Crystal record: Fe4Rh (I4/m)

This crystal was modelled from Fe4Ir (I4/m) by replacing Ir by Rh.

VASP relaxed the cell in PBEsol, with PBE PAW potentials (Fe, Rh_pv), a 450 eV cutoff, Gaussian smearing of 0.1 eV. That geometry also served for r2SCAN-L (VASP). A copy was also relaxed with the machine-learned potential PET-OMat-S.

Computing times, on virtual CPUs of a shared Intel Xeon server
Method | k-points | One run
PBEsol (VASP) | 14×14×14 | not given
r2SCAN-L (VASP) | 14×14×14 | not given
MS2 (GPAW) | 14×14×14 | 17 min on 8 CPUs
PET-OMat-S | n/a | under 1 s on 1 CPU
PBEsol+DMFT (w2dynamics) | 14×14×14 | not given
One run is the wall time to compute the 5-atom cell from scratch, at fixed geometry with those k-points, plus any analysis of its bands, orbitals and charges, which differs between methods. DMFT's k-points and times are for primitive cells, which can have fewer atoms, and one run covers its bands and all the iterations of its loop.

The anisotropy is the energy with the spins across an axis, as a mean over such directions, less that with them along it. Here that axis is the crystal's main axis of symmetry. It is the spin-orbit part alone, with no dipolar or shape energy, for a perfectly ordered crystal at 0 K, from the magnetic force theorem on a finer k-mesh than the one listed (in the first method, 24×24×24). In tests on 17 metals, PBEsol gave the measured sign for 16, but came within a factor of two for only 10. r2SCAN-L is an orbital-free form of r2SCAN, which takes the density's Laplacian in place of the kinetic energy density. Bulk Fe4Rh was computed with parallel spins. At its relaxed geometry under PBEsol, the lower of two antiparallel starts ends about 50 meV per magnetic atom higher, and no other order was tried.

data_Fe4Rh
_symmetry_space_group_name_H-M 'I4/m'
_symmetry_Int_Tables_number 87
_cell_length_a 6.431
_cell_length_b 6.431
_cell_length_c 2.855
_cell_angle_alpha 90
_cell_angle_beta 90
_cell_angle_gamma 90
loop_
_atom_site_label
_atom_site_fract_x
_atom_site_fract_y
_atom_site_fract_z
Fe1 0.192 0.3957 0
Rh1 0 0 0

Formation energy (eV/atom): PBEsol gives 0.010, PET-OMat-S gives −0.023
Spin moment per atom (μB): PBEsol gives 2.19, r2SCAN-L gives 2.30
Volume per atom (Å³): PBEsol gives 11.81, PET-OMat-S gives 12.39
Magnetocrystalline anisotropy (positive for an easy axis), in meV/atom: PBEsol gives 0.056

It has no band gap in PBEsol, and the states at the Fermi level are mainly Fe d and Rh d. Dynamical mean-field theory (PBEsol+DMFT in w2dynamics; U = 6.6 eV and J = 0.82 eV on Fe d; U = 4.5 eV and J = 0.67 eV on Rh d) describes the paramagnet at 600 K. Such results depend on U and J. The paramagnet is a bad metal, in which d electrons of Fe scatter too strongly to form quasiparticles, so it has no mass enhancement. It has unscreened d moments of up to 2.1 μB.

At 0 K, PET-OMat-S finds no imaginary vibration in a supercell of 40 atoms.